Relaxed structures from a DFT study of B on In's site in InSb (F-43m)

They can include metastable forms and reference structures, such as a clean host or a free molecule. Learned potentials proposed many of the starting structures, and made any amorphous part.

A periodic cell (BIn26Sb27), relaxed in r2SCAN+rVV10 with forces of up to 0.17 eV/Å left:
54
Lattice="9.7811 0 -9.7811 0 9.7811 -9.7811 9.7811 9.7811 0" pbc="T T T"
In 16.361 16.363 -19.551
Sb 11.135 11.154 -18.21
Sb 18.158 18.178 -18.163
Sb 14.664 14.664 -17.96
In 9.77 6.589 -16.358
In 12.964 9.81 -16.378
In 16.292 13.057 -16.289
In 13.061 16.29 -16.284
Sb 11.414 8.161 -14.678
Sb 8.159 11.414 -14.665
Sb 14.672 11.391 -14.672
Sb 11.387 14.665 -14.679
Sb 17.957 14.667 -14.664
Sb 14.671 17.971 -14.672
In 16.284 16.289 -13.056
In 13.047 6.53 -13.043
In 9.786 9.775 -13.032
In 16.379 9.807 -12.966
In 13.056 13.056 -13.05
In 9.801 16.365 -12.979
Sb 11.409 4.901 -11.412
Sb 8.14 8.142 -11.421
Sb 14.68 8.16 -11.413
Sb 4.901 11.416 -11.399
Sb 11.419 11.419 -11.42
Sb 8.16 14.678 -11.406
Sb 14.678 14.667 -11.38
Sb 11.188 18.179 -11.177
Sb 18.201 11.158 -11.137
In 6.603 3.181 -9.768
In 9.781 6.531 -9.78
In 3.203 6.588 -9.782
In 6.533 9.777 -9.774
In 13.031 9.773 -9.786
In 9.782 13.031 -9.781
B 9.775 19.488 -9.786
Sb 8.151 4.901 -8.151
Sb 14.657 11.412 -8.159
Sb 11.401 14.678 -8.155
Sb 11.42 8.141 -8.141
Sb 4.886 8.165 -8.146
Sb 8.145 11.42 -8.141
In 6.588 0.02 -6.589
In 9.775 3.184 -6.604
In 3.258 3.27 -6.52
In 6.519 6.531 -6.514
In 9.777 9.774 -6.528
Sb 4.891 4.894 -4.89
Sb 8.152 8.157 -4.881
Sb 11.403 11.412 -4.898
In 6.523 3.268 -3.257
In 3.197 0.022 -3.188
In 0.007 3.182 -3.176
In 3.174 3.183 -0.007

A periodic cell (BIn26Sb27, charge -2), relaxed in r2SCAN+rVV10 with forces of up to 0.17 eV/Å left:
54
Lattice="9.7811 0 -9.7811 0 9.7811 -9.7811 9.7811 9.7811 0" pbc="T T T"
In 16.362 16.372 -19.513
Sb 11.093 11.14 -18.253
Sb 18.172 18.191 -18.166
Sb 14.637 14.631 -17.98
In 12.927 9.793 -16.422
In 19.474 16.358 -16.397
In 16.346 19.452 -16.392
In 16.285 13.065 -16.274
In 13.072 16.267 -16.271
Sb 11.38 8.146 -14.708
Sb 8.111 11.389 -14.701
Sb 14.649 11.364 -14.692
Sb 11.366 14.635 -14.7
Sb 14.687 17.935 -14.658
Sb 17.965 14.663 -14.643
In 13.025 6.54 -13.057
In 9.778 9.794 -13.054
In 13.072 13.067 -13.053
In 16.288 16.272 -13.058
In 16.387 9.822 -12.951
In 9.837 16.377 -12.973
In 12.958 19.452 -12.989
Sb 4.872 11.39 -11.451
Sb 11.384 4.895 -11.438
Sb 8.145 8.152 -11.42
Sb 14.674 8.155 -11.409
Sb 11.424 11.421 -11.417
Sb 8.148 14.69 -11.416
Sb 14.707 14.665 -11.376
Sb 11.182 18.197 -11.161
Sb 18.219 11.163 -11.116
In 12.95 16.36 -9.872
In 9.785 6.531 -9.774
In 6.514 9.792 -9.784
In 13.055 9.796 -9.758
In 16.356 12.929 -9.821
In 9.783 13.05 -9.777
Sb 8.123 4.894 -8.175
Sb 4.861 8.144 -8.182
Sb 11.407 14.711 -8.158
Sb 11.43 8.143 -8.125
Sb 8.146 11.419 -8.134
Sb 14.693 11.416 -8.114
In 9.746 3.159 -6.628
In 6.509 6.539 -6.531
In 9.803 9.798 -6.497
In 13.009 13.048 -6.544
Sb 4.877 4.897 -4.902
Sb 8.153 8.154 -4.88
Sb 11.445 11.416 -4.857
In 6.519 3.262 -3.268
In 9.733 12.932 -3.199
B 9.719 9.692 -0.054
In 3.152 3.153 -0.043

A periodic cell (BIn26Sb27, charge -2, net moment 2 μB), relaxed in r2SCAN+rVV10 with forces of up to 0.26 eV/Å left:
54
Lattice="9.7811 0 -9.7811 0 9.7811 -9.7811 9.7811 9.7811 0" pbc="T T T"
In 16.384 16.371 -19.49
Sb 11.116 11.148 -18.229
Sb 18.162 18.218 -18.175
Sb 14.643 14.65 -17.973
In 12.951 9.809 -16.399
In 9.785 12.946 -16.391
In 19.497 16.379 -16.388
In 16.365 19.503 -16.372
In 16.278 13.066 -16.28
In 13.07 16.263 -16.273
Sb 11.398 8.156 -14.694
Sb 8.127 11.412 -14.69
Sb 14.676 11.368 -14.668
Sb 11.373 14.652 -14.695
Sb 17.968 14.661 -14.652
Sb 14.671 17.956 -14.674
In 9.777 9.797 -13.051
In 13.066 13.066 -13.063
In 16.281 16.276 -13.064
In 13.047 6.551 -13.041
In 6.54 13.056 -13.028
In 9.858 16.374 -12.954
In 12.981 19.501 -12.971
In 16.402 9.818 -12.936
Sb 11.416 4.903 -11.416
Sb 8.14 8.15 -11.427
Sb 14.695 8.159 -11.391
Sb 4.882 11.412 -11.433
Sb 11.42 11.428 -11.42
Sb 8.157 14.711 -11.406
Sb 14.693 14.665 -11.373
Sb 11.175 18.22 -11.172
Sb 18.233 11.162 -11.105
In 9.782 6.531 -9.779
In 6.519 9.793 -9.784
In 13.041 9.79 -9.774
In 3.173 12.94 -9.78
In 16.376 12.945 -9.783
In 9.778 13.052 -9.78
In 12.953 16.376 -9.842
B 9.76 19.485 -9.8
Sb 4.874 8.154 -8.166
Sb 11.406 14.704 -8.151
Sb 8.144 4.902 -8.147
Sb 11.428 8.141 -8.13
Sb 8.143 11.424 -8.136
Sb 14.676 11.414 -8.129
In 3.249 3.274 -6.524
In 6.524 6.55 -6.513
In 9.788 9.788 -6.511
Sb 4.893 4.905 -4.888
Sb 8.169 8.157 -4.859
Sb 11.434 11.41 -4.874
In 9.779 12.946 -3.179

A periodic cell (BIn26Sb27, charge -4), relaxed in r2SCAN+rVV10 with forces of up to 0.20 eV/Å left:
54
Lattice="9.7811 0 -9.7811 0 9.7811 -9.7811 9.7811 9.7811 0" pbc="T T T"
In 16.39 16.369 -19.458
Sb 11.065 11.118 -18.276
Sb 18.154 18.25 -18.211
Sb 14.615 14.652 -17.977
In 9.81 12.907 -16.386
In 19.429 16.383 -16.442
In 16.37 19.455 -16.382
In 16.264 13.082 -16.275
In 13.085 16.271 -16.255
Sb 11.369 8.131 -14.718
Sb 14.655 11.349 -14.689
Sb 8.115 11.399 -14.699
Sb 11.365 14.653 -14.718
Sb 14.672 17.977 -14.67
Sb 17.977 14.665 -14.645
In 13.019 6.53 -13.052
In 9.776 9.79 -13.055
In 13.075 13.085 -13.077
In 16.258 16.267 -13.092
In 16.381 9.796 -12.951
In 6.541 13.038 -13.025
In 12.962 19.453 -12.967
In 9.877 16.373 -12.949
Sb 11.418 4.867 -11.412
Sb 8.14 8.131 -11.43
Sb 14.68 8.134 -11.397
Sb 4.867 11.398 -11.449
Sb 11.425 11.435 -11.429
Sb 8.14 14.725 -11.419
Sb 14.709 14.668 -11.367
Sb 11.132 18.253 -11.18
Sb 18.227 11.143 -11.113
In 12.903 16.383 -9.92
In 9.786 6.508 -9.776
In 6.513 9.787 -9.793
In 13.052 9.796 -9.774
In 16.372 12.917 -9.816
In 9.775 13.07 -9.789
B 9.752 19.469 -9.807
In 3.18 12.898 -9.746
Sb 4.848 8.132 -8.199
Sb 11.407 14.73 -8.158
Sb 8.145 4.871 -8.146
Sb 11.428 8.143 -8.13
Sb 8.135 11.433 -8.141
Sb 14.692 11.414 -8.115
In 3.136 9.789 -6.652
In 6.506 6.532 -6.541
In 9.783 9.795 -6.505
In 13.005 13.045 -6.545
Sb 4.885 4.89 -4.894
Sb 8.157 8.136 -4.875
Sb 11.441 11.409 -4.861
In 9.745 12.922 -3.185

A periodic cell (BIn26Sb27, charge -3, net moment 1 μB), relaxed in r2SCAN+rVV10 with forces of up to 0.24 eV/Å left:
54
Lattice="9.7811 0 -9.7811 0 9.7811 -9.7811 9.7811 9.7811 0" pbc="T T T"
In 16.385 16.383 -19.475
Sb 11.084 11.137 -18.26
Sb 18.178 18.231 -18.181
Sb 14.635 14.643 -17.976
In 12.931 9.805 -16.422
In 9.784 12.927 -16.392
In 19.463 16.374 -16.411
In 16.354 19.452 -16.387
In 16.278 13.072 -16.272
In 13.081 16.265 -16.263
Sb 11.386 8.145 -14.71
Sb 8.107 11.399 -14.703
Sb 14.667 11.358 -14.677
Sb 11.371 14.645 -14.702
Sb 14.681 17.95 -14.66
Sb 17.975 14.663 -14.642
In 9.772 9.794 -13.066
In 13.074 13.07 -13.061
In 16.274 16.264 -13.069
In 13.035 6.547 -13.047
In 6.533 13.047 -13.033
In 12.959 19.452 -12.979
In 16.406 9.823 -12.931
In 9.873 16.381 -12.948
Sb 4.87 11.397 -11.454
Sb 11.413 4.891 -11.421
Sb 8.144 8.142 -11.43
Sb 14.69 8.155 -11.395
Sb 11.419 11.424 -11.424
Sb 8.147 14.716 -11.413
Sb 14.708 14.662 -11.367
Sb 11.164 18.234 -11.152
Sb 18.241 11.167 -11.097
In 12.934 16.374 -9.884
In 9.783 6.519 -9.777
In 6.51 9.787 -9.794
In 13.049 9.794 -9.768
In 3.172 12.921 -9.782
In 16.366 12.929 -9.803
In 9.774 13.057 -9.785
Sb 4.862 8.143 -8.181
Sb 11.405 14.717 -8.159
Sb 8.137 4.89 -8.149
Sb 11.429 8.139 -8.126
Sb 8.137 11.422 -8.139
Sb 14.687 11.413 -8.114
In 6.515 6.546 -6.522
In 9.79 9.793 -6.503
In 13.01 13.051 -6.542
Sb 4.883 4.897 -4.896
Sb 8.165 8.151 -4.86
Sb 11.443 11.411 -4.863
In 9.755 12.935 -3.189
B 9.733 9.696 -0.039

A periodic cell (BIn26Sb27, charge -1, net moment 1 μB), relaxed in r2SCAN+rVV10 with forces of up to 0.14 eV/Å left:
54
Lattice="9.7811 0 -9.7811 0 9.7811 -9.7811 9.7811 9.7811 0" pbc="T T T"
In 16.375 16.38 -19.508
Sb 11.141 11.161 -18.209
Sb 18.171 18.196 -18.148
Sb 14.659 14.658 -17.953
In 12.963 9.809 -16.383
In 19.516 16.373 -16.365
In 16.363 19.513 -16.367
In 16.298 13.067 -16.275
In 13.073 16.294 -16.273
Sb 11.405 8.158 -14.683
Sb 8.137 11.411 -14.682
Sb 14.674 11.389 -14.667
Sb 11.396 14.657 -14.683
Sb 14.685 17.955 -14.659
Sb 17.962 14.667 -14.641
In 9.778 3.179 -12.956
In 13.051 6.545 -13.04
In 9.781 9.794 -13.045
In 6.537 13.06 -13.03
In 13.068 13.066 -13.038
In 16.289 16.292 -13.05
In 9.844 16.38 -12.965
In 12.979 19.512 -12.976
In 16.393 9.819 -12.948
Sb 11.413 4.906 -11.411
Sb 8.146 8.155 -11.417
Sb 14.689 8.161 -11.396
Sb 4.889 11.409 -11.427
Sb 11.419 11.422 -11.413
Sb 8.163 14.702 -11.402
Sb 14.702 14.666 -11.375
Sb 11.201 18.196 -11.165
Sb 18.211 11.172 -11.123
In 6.601 3.178 -9.774
In 9.785 6.54 -9.776
In 6.523 9.795 -9.779
In 13.045 9.792 -9.77
In 9.784 13.05 -9.775
In 12.979 16.371 -9.821
B 9.76 19.497 -9.801
Sb 4.884 8.158 -8.156
Sb 11.407 14.7 -8.151
Sb 8.152 4.906 -8.147
Sb 11.427 8.147 -8.132
Sb 8.149 11.423 -8.137
Sb 14.68 11.411 -8.13
In 9.781 3.182 -6.6
In 6.525 6.546 -6.508
In 9.792 9.792 -6.51
In 13.029 13.055 -6.526
Sb 4.892 4.895 -4.889
Sb 8.168 8.159 -4.867
Sb 11.428 11.413 -4.872
In 3.184 3.179 -0.008

A periodic cell (BIn63Sb64), relaxed in r2SCAN+rVV10 with forces of up to 0.12 eV/Å left:
128
Lattice="-13.0415 0 13.0415 0 13.0415 13.0415 -13.0415 13.0415 0" pbc="T T T"
In -3.167 3.163 0.007
In -9.869 9.867 0.003
In -3.17 0 3.169
In -0.004 3.164 3.167
In -9.87 13.04 3.171
In -6.523 3.26 3.262
In -9.783 6.52 3.261
In -3.261 6.521 3.263
In -6.521 9.781 3.261
Sb -4.891 4.888 4.891
Sb -8.152 8.149 4.89
Sb -11.414 11.411 4.888
Sb -14.671 14.667 4.889
In -9.782 3.258 6.522
In -3.26 3.259 6.522
In -6.521 6.519 6.521
In -9.783 9.781 6.52
In -3.259 9.78 6.522
In -13.041 13.038 6.523
Sb -11.417 8.148 8.149
Sb -14.678 11.404 8.146
Sb -8.149 11.415 8.149
Sb -17.933 14.665 8.149
Sb -11.407 14.675 8.145
Sb -14.665 17.931 8.149
Sb -8.15 4.888 8.151
Sb -4.889 8.149 8.152
In -6.519 3.26 9.782
In -9.78 6.521 9.78
In -13.045 9.78 9.783
In -6.52 9.78 9.782
In -16.302 13.038 9.783
In -9.782 13.043 9.781
In -13.039 16.299 9.782
In -16.3 19.561 9.782
In -13.036 3.164 9.876
In -22.914 13.041 9.875
In -3.17 13.037 9.871
In -13.037 22.908 9.871
Sb -11.412 4.887 11.413
Sb -14.676 8.144 11.407
Sb -8.149 8.147 11.417
Sb -17.936 11.404 11.406
Sb -11.411 11.409 11.411
Sb -4.888 11.41 11.414
Sb -21.193 14.667 11.412
Sb -14.671 14.67 11.411
Sb -8.146 14.675 11.407
Sb -17.933 17.932 11.417
Sb -11.405 17.933 11.406
Sb -14.667 21.191 11.412
In -9.876 3.163 13.037
In -13.042 6.52 13.042
In -16.301 9.78 13.04
In -9.782 9.779 13.045
In -19.559 13.039 13.043
In -13.041 13.04 13.042
In -6.524 13.038 13.042
In -16.301 16.299 13.045
In -9.782 16.298 13.04
In -13.041 19.555 13.042
In -16.213 22.906 13.04
B -13.044 26.061 13.043
In -19.568 19.554 13.058
Sb -24.703 14.412 14.422
Sb -14.42 24.696 14.422
Sb -17.889 21.232 14.649
Sb -14.67 4.887 14.672
Sb -17.933 8.147 14.667
Sb -11.406 8.143 14.676
Sb -21.193 11.411 14.67
Sb -14.671 11.409 14.673
Sb -8.146 11.403 14.678
Sb -17.936 14.675 14.677
Sb -11.411 14.669 14.673
Sb -4.89 14.667 14.672
Sb -21.243 17.88 14.651
Sb -14.677 17.934 14.678
Sb -8.149 17.932 14.667
Sb -11.414 21.191 14.671
In -13.043 22.907 16.215
In -13.038 9.78 16.302
In -16.3 13.044 16.303
In -9.781 13.037 16.302
In -19.579 16.303 16.304
In -13.043 16.299 16.303
In -22.821 19.543 16.303
In -16.304 19.577 16.305
In -19.545 22.818 16.305
Sb -14.665 8.147 17.935
Sb -17.933 11.415 17.934
Sb -11.405 11.404 17.937
Sb -21.237 14.65 17.887
Sb -14.675 14.674 17.938
Sb -8.149 14.665 17.935
Sb -24.472 17.88 17.882
Sb -17.932 17.929 17.932
Sb -11.415 17.932 17.936
Sb -21.193 21.19 17.931
Sb -14.651 21.233 17.891
Sb -17.887 24.472 17.886
In -22.821 16.303 19.546
In -16.306 22.82 19.546
In -13.041 13.037 19.561
In -19.562 13.056 19.563
In -16.303 16.302 19.58
In -26.066 19.555 19.558
In -19.562 19.561 19.563
In -13.058 19.555 19.568
In -22.819 22.819 19.58
In -19.562 26.067 19.563
Sb -14.667 11.408 21.196
Sb -17.886 14.649 21.239
Sb -11.411 14.666 21.195
Sb -21.192 17.929 21.193
Sb -14.652 17.88 21.244
Sb -24.472 21.232 21.235
Sb -17.93 21.191 21.194
Sb -21.238 24.473 21.238
In -19.545 16.302 22.822
In -16.303 19.543 22.823
In -22.818 19.577 22.823
In -19.579 22.819 22.821
Sb -17.882 17.88 24.475
Sb -21.234 21.234 24.477
Sb -14.422 14.413 24.703
Sb -24.703 24.699 24.708
In -19.557 19.556 26.069

A periodic cell (BIn26Sb27), relaxed in HSE06:
54
Lattice="9.7811 0 -9.7811 0 9.7811 -9.7811 9.7811 9.7811 0" pbc="T T T"
In 16.361 16.363 -19.551
Sb 11.135 11.154 -18.21
Sb 18.158 18.178 -18.163
Sb 14.664 14.664 -17.96
In 9.77 6.589 -16.358
In 12.964 9.81 -16.378
In 16.292 13.057 -16.289
In 13.061 16.29 -16.284
Sb 11.414 8.161 -14.678
Sb 8.159 11.414 -14.665
Sb 14.672 11.391 -14.672
Sb 11.387 14.665 -14.679
Sb 17.957 14.667 -14.664
Sb 14.671 17.971 -14.672
In 16.284 16.289 -13.056
In 13.047 6.53 -13.043
In 9.786 9.775 -13.032
In 16.379 9.807 -12.966
In 13.056 13.056 -13.05
In 9.801 16.365 -12.979
Sb 11.409 4.901 -11.412
Sb 8.14 8.142 -11.421
Sb 14.68 8.16 -11.413
Sb 4.901 11.416 -11.399
Sb 11.419 11.419 -11.42
Sb 8.16 14.678 -11.406
Sb 14.678 14.667 -11.38
Sb 11.188 18.179 -11.177
Sb 18.201 11.158 -11.137
In 6.603 3.181 -9.768
In 9.781 6.531 -9.78
In 3.203 6.588 -9.782
In 6.533 9.777 -9.774
In 13.031 9.773 -9.786
In 9.782 13.031 -9.781
B 9.775 19.488 -9.786
Sb 8.151 4.901 -8.151
Sb 14.657 11.412 -8.159
Sb 11.401 14.678 -8.155
Sb 11.42 8.141 -8.141
Sb 4.886 8.165 -8.146
Sb 8.145 11.42 -8.141
In 6.588 0.02 -6.589
In 9.775 3.184 -6.604
In 3.258 3.27 -6.52
In 6.519 6.531 -6.514
In 9.777 9.774 -6.528
Sb 4.891 4.894 -4.89
Sb 8.152 8.157 -4.881
Sb 11.403 11.412 -4.898
In 6.523 3.268 -3.257
In 3.197 0.022 -3.188
In 0.007 3.182 -3.176
In 3.174 3.183 -0.007

A periodic cell (BIn26Sb27, charge -2), relaxed in HSE06:
54
Lattice="9.7811 0 -9.7811 0 9.7811 -9.7811 9.7811 9.7811 0" pbc="T T T"
In 16.369 16.376 -19.508
Sb 11.106 11.145 -18.239
Sb 18.172 18.198 -18.164
Sb 14.639 14.637 -17.976
In 12.934 9.789 -16.414
In 19.47 16.359 -16.397
In 16.343 19.441 -16.39
In 16.285 13.062 -16.282
In 13.069 16.27 -16.273
Sb 11.378 8.143 -14.706
Sb 8.107 11.388 -14.705
Sb 14.653 11.368 -14.689
Sb 11.37 14.639 -14.699
Sb 14.684 17.926 -14.66
Sb 17.956 14.658 -14.646
In 13.029 6.541 -13.054
In 9.774 9.797 -13.059
In 13.064 13.064 -13.054
In 16.287 16.275 -13.058
In 16.386 9.817 -12.952
In 9.842 16.379 -12.967
In 12.957 19.438 -12.993
Sb 4.865 11.387 -11.456
Sb 11.389 4.894 -11.435
Sb 8.144 8.153 -11.422
Sb 14.675 8.153 -11.403
Sb 11.418 11.418 -11.415
Sb 8.146 14.69 -11.417
Sb 14.703 14.66 -11.386
Sb 11.182 18.201 -11.161
Sb 18.21 11.167 -11.124
In 12.949 16.361 -9.876
In 9.782 6.531 -9.777
In 6.509 9.795 -9.789
In 13.053 9.797 -9.759
In 16.356 12.935 -9.819
In 9.781 13.055 -9.779
Sb 8.126 4.893 -8.171
Sb 4.862 8.142 -8.184
Sb 11.406 14.708 -8.158
Sb 11.426 8.142 -8.13
Sb 8.148 11.416 -8.141
Sb 14.692 11.412 -8.116
In 9.75 3.163 -6.62
In 6.511 6.541 -6.53
In 9.8 9.797 -6.5
In 13.012 13.047 -6.542
Sb 4.879 4.897 -4.901
Sb 8.158 8.152 -4.878
Sb 11.443 11.41 -4.859
In 6.519 3.261 -3.267
In 9.737 12.936 -3.2
B 9.722 9.706 -0.051
In 3.16 3.158 -0.038

A periodic cell (BIn26Sb27, charge -4), relaxed in HSE06:
54
Lattice="9.7811 0 -9.7811 0 9.7811 -9.7811 9.7811 9.7811 0" pbc="T T T"
In 16.396 16.376 -19.454
Sb 11.082 11.117 -18.259
Sb 18.162 18.254 -18.212
Sb 14.62 14.652 -17.97
In 12.926 9.79 -16.423
In 9.815 12.917 -16.386
In 19.427 16.386 -16.445
In 16.371 19.44 -16.386
In 16.267 13.076 -16.28
In 13.081 16.273 -16.258
Sb 11.371 8.129 -14.716
Sb 8.112 11.399 -14.707
Sb 14.659 11.356 -14.684
Sb 11.371 14.655 -14.711
Sb 17.967 14.666 -14.65
Sb 14.672 17.968 -14.671
In 13.022 6.532 -13.052
In 9.772 9.791 -13.063
In 13.07 13.079 -13.072
In 16.26 16.268 -13.089
In 6.541 13.039 -13.025
In 12.958 19.438 -12.966
In 16.385 9.799 -12.95
In 9.88 16.38 -12.942
Sb 4.86 11.4 -11.452
Sb 11.417 4.866 -11.418
Sb 8.141 8.133 -11.428
Sb 14.682 8.135 -11.397
Sb 11.417 11.426 -11.425
Sb 8.14 14.724 -11.418
Sb 14.704 14.668 -11.376
Sb 11.132 18.256 -11.173
Sb 18.225 11.141 -11.115
In 12.9 16.385 -9.924
In 9.784 6.502 -9.778
In 6.504 9.789 -9.797
In 13.056 9.797 -9.771
In 16.366 12.921 -9.828
In 9.775 13.075 -9.788
B 9.758 19.478 -9.801
In 3.179 12.907 -9.741
Sb 4.85 8.13 -8.197
Sb 11.408 14.73 -8.158
Sb 8.138 4.868 -8.148
Sb 11.422 8.143 -8.134
Sb 8.138 11.425 -8.148
Sb 14.697 11.412 -8.116
In 6.506 6.532 -6.539
In 9.784 9.797 -6.501
In 13.004 13.041 -6.549
Sb 4.882 4.886 -4.897
Sb 8.158 8.135 -4.875
Sb 11.441 11.407 -4.858
In 9.735 12.925 -3.19

A periodic cell (BIn26Sb27, charge -3, net moment 1 μB), relaxed in HSE06:
54
Lattice="9.7811 0 -9.7811 0 9.7811 -9.7811 9.7811 9.7811 0" pbc="T T T"
In 16.394 16.383 -19.471
Sb 11.099 11.139 -18.246
Sb 18.18 18.233 -18.181
Sb 14.637 14.649 -17.97
In 12.938 9.799 -16.414
In 9.789 12.935 -16.388
In 19.459 16.376 -16.414
In 16.355 19.442 -16.388
In 16.28 13.071 -16.279
In 13.077 16.268 -16.264
Sb 11.383 8.142 -14.707
Sb 8.107 11.397 -14.707
Sb 14.665 11.366 -14.677
Sb 11.375 14.649 -14.698
Sb 14.68 17.943 -14.662
Sb 17.967 14.662 -14.646
In 9.769 9.796 -13.065
In 13.068 13.071 -13.058
In 16.275 16.267 -13.07
In 13.036 6.546 -13.047
In 6.533 13.045 -13.033
In 12.958 19.44 -12.98
In 16.398 9.817 -12.939
In 9.873 16.384 -12.942
Sb 4.863 11.397 -11.455
Sb 11.413 4.887 -11.423
Sb 8.143 8.142 -11.426
Sb 14.689 8.152 -11.391
Sb 11.414 11.421 -11.42
Sb 8.146 14.713 -11.414
Sb 14.705 14.663 -11.375
Sb 11.165 18.235 -11.152
Sb 18.229 11.162 -11.108
In 12.932 16.375 -9.888
In 9.784 6.518 -9.777
In 6.506 9.792 -9.796
In 13.051 9.798 -9.765
In 3.177 12.928 -9.774
In 16.366 12.934 -9.811
In 9.775 13.064 -9.784
Sb 8.136 4.887 -8.15
Sb 4.864 8.139 -8.183
Sb 11.406 14.716 -8.157
Sb 11.426 8.141 -8.129
Sb 8.143 11.419 -8.145
Sb 14.692 11.412 -8.115
In 6.516 6.545 -6.522
In 9.793 9.797 -6.5
In 13.01 13.048 -6.542
Sb 4.883 4.896 -4.896
Sb 8.168 8.148 -4.864
Sb 11.443 11.41 -4.859
In 9.748 12.938 -3.19
B 9.739 9.706 -0.035

A periodic cell (BIn26Sb27, charge -1, net moment 1 μB), relaxed in HSE06:
54
Lattice="9.7811 0 -9.7811 0 9.7811 -9.7811 9.7811 9.7811 0" pbc="T T T"
In 16.375 16.38 -19.508
Sb 11.141 11.161 -18.209
Sb 18.171 18.196 -18.148
Sb 14.659 14.658 -17.953
In 12.963 9.809 -16.383
In 19.516 16.373 -16.365
In 16.363 19.513 -16.367
In 16.298 13.067 -16.275
In 13.073 16.294 -16.273
Sb 11.405 8.158 -14.683
Sb 8.137 11.411 -14.682
Sb 14.674 11.389 -14.667
Sb 11.396 14.657 -14.683
Sb 14.685 17.955 -14.659
Sb 17.962 14.667 -14.641
In 9.778 3.179 -12.956
In 13.051 6.545 -13.04
In 9.781 9.794 -13.045
In 6.537 13.06 -13.03
In 13.068 13.066 -13.038
In 16.289 16.292 -13.05
In 9.844 16.38 -12.965
In 12.979 19.512 -12.976
In 16.393 9.819 -12.948
Sb 11.413 4.906 -11.411
Sb 8.146 8.155 -11.417
Sb 14.689 8.161 -11.396
Sb 4.889 11.409 -11.427
Sb 11.419 11.422 -11.413
Sb 8.163 14.702 -11.402
Sb 14.702 14.666 -11.375
Sb 11.201 18.196 -11.165
Sb 18.211 11.172 -11.123
In 6.601 3.178 -9.774
In 9.785 6.54 -9.776
In 6.523 9.795 -9.779
In 13.045 9.792 -9.77
In 9.784 13.05 -9.775
In 12.979 16.371 -9.821
B 9.76 19.497 -9.801
Sb 4.884 8.158 -8.156
Sb 11.407 14.7 -8.151
Sb 8.152 4.906 -8.147
Sb 11.427 8.147 -8.132
Sb 8.149 11.423 -8.137
Sb 14.68 11.411 -8.13
In 9.781 3.182 -6.6
In 6.525 6.546 -6.508
In 9.792 9.792 -6.51
In 13.029 13.055 -6.526
Sb 4.892 4.895 -4.889
Sb 8.168 8.159 -4.867
Sb 11.428 11.413 -4.872
In 3.184 3.179 -0.008

A periodic cell (BIn26Sb27), relaxed in DD-RSH-CAM:
54
Lattice="9.7811 0 -9.7811 0 9.7811 -9.7811 9.7811 9.7811 0" pbc="T T T"
In 16.361 16.363 -19.551
Sb 11.135 11.154 -18.21
Sb 18.158 18.178 -18.163
Sb 14.664 14.664 -17.96
In 9.77 6.589 -16.358
In 12.964 9.81 -16.378
In 16.292 13.057 -16.289
In 13.061 16.29 -16.284
Sb 11.414 8.161 -14.678
Sb 8.159 11.414 -14.665
Sb 14.672 11.391 -14.672
Sb 11.387 14.665 -14.679
Sb 17.957 14.667 -14.664
Sb 14.671 17.971 -14.672
In 16.284 16.289 -13.056
In 13.047 6.53 -13.043
In 9.786 9.775 -13.032
In 16.379 9.807 -12.966
In 13.056 13.056 -13.05
In 9.801 16.365 -12.979
Sb 11.409 4.901 -11.412
Sb 8.14 8.142 -11.421
Sb 14.68 8.16 -11.413
Sb 4.901 11.416 -11.399
Sb 11.419 11.419 -11.42
Sb 8.16 14.678 -11.406
Sb 14.678 14.667 -11.38
Sb 11.188 18.179 -11.177
Sb 18.201 11.158 -11.137
In 6.603 3.181 -9.768
In 9.781 6.531 -9.78
In 3.203 6.588 -9.782
In 6.533 9.777 -9.774
In 13.031 9.773 -9.786
In 9.782 13.031 -9.781
B 9.775 19.488 -9.786
Sb 8.151 4.901 -8.151
Sb 14.657 11.412 -8.159
Sb 11.401 14.678 -8.155
Sb 11.42 8.141 -8.141
Sb 4.886 8.165 -8.146
Sb 8.145 11.42 -8.141
In 6.588 0.02 -6.589
In 9.775 3.184 -6.604
In 3.258 3.27 -6.52
In 6.519 6.531 -6.514
In 9.777 9.774 -6.528
Sb 4.891 4.894 -4.89
Sb 8.152 8.157 -4.881
Sb 11.403 11.412 -4.898
In 6.523 3.268 -3.257
In 3.197 0.022 -3.188
In 0.007 3.182 -3.176
In 3.174 3.183 -0.007

A periodic cell (BIn26Sb27, charge -2), relaxed in DD-RSH-CAM:
54
Lattice="9.7811 0 -9.7811 0 9.7811 -9.7811 9.7811 9.7811 0" pbc="T T T"
In 16.37 16.377 -19.5
Sb 11.1 11.144 -18.246
Sb 18.171 18.2 -18.165
Sb 14.636 14.634 -17.98
In 12.928 9.797 -16.42
In 19.463 16.362 -16.397
In 16.346 19.438 -16.389
In 16.281 13.063 -16.28
In 13.069 16.266 -16.273
Sb 11.378 8.144 -14.71
Sb 8.108 11.388 -14.707
Sb 14.651 11.363 -14.69
Sb 11.365 14.636 -14.702
Sb 14.683 17.926 -14.662
Sb 17.957 14.656 -14.646
In 13.028 6.543 -13.053
In 9.775 9.797 -13.06
In 13.066 13.065 -13.057
In 16.288 16.275 -13.057
In 19.514 12.935 -12.976
In 9.85 16.38 -12.966
In 12.959 19.435 -12.99
In 16.389 9.825 -12.948
Sb 4.864 11.388 -11.455
Sb 11.39 4.892 -11.435
Sb 8.145 8.154 -11.421
Sb 14.679 8.152 -11.404
Sb 11.42 11.42 -11.417
Sb 8.146 14.695 -11.417
Sb 14.704 14.658 -11.384
Sb 11.182 18.204 -11.162
Sb 18.215 11.167 -11.119
In 12.95 16.364 -9.883
In 9.783 6.53 -9.776
In 6.508 9.795 -9.787
In 13.054 9.795 -9.761
In 16.36 12.934 -9.823
In 9.78 13.055 -9.78
Sb 8.127 4.891 -8.17
Sb 4.859 8.142 -8.184
Sb 11.405 14.712 -8.159
Sb 11.428 8.141 -8.129
Sb 8.146 11.418 -8.139
Sb 14.694 11.411 -8.117
In 9.757 3.159 -6.625
In 6.512 6.543 -6.531
In 9.798 9.795 -6.499
In 13.012 13.048 -6.541
Sb 4.88 4.898 -4.9
Sb 8.157 8.151 -4.873
Sb 11.442 11.409 -4.856
In 6.521 3.26 -3.266
B 9.722 9.701 -0.051
In 3.156 3.154 -0.032
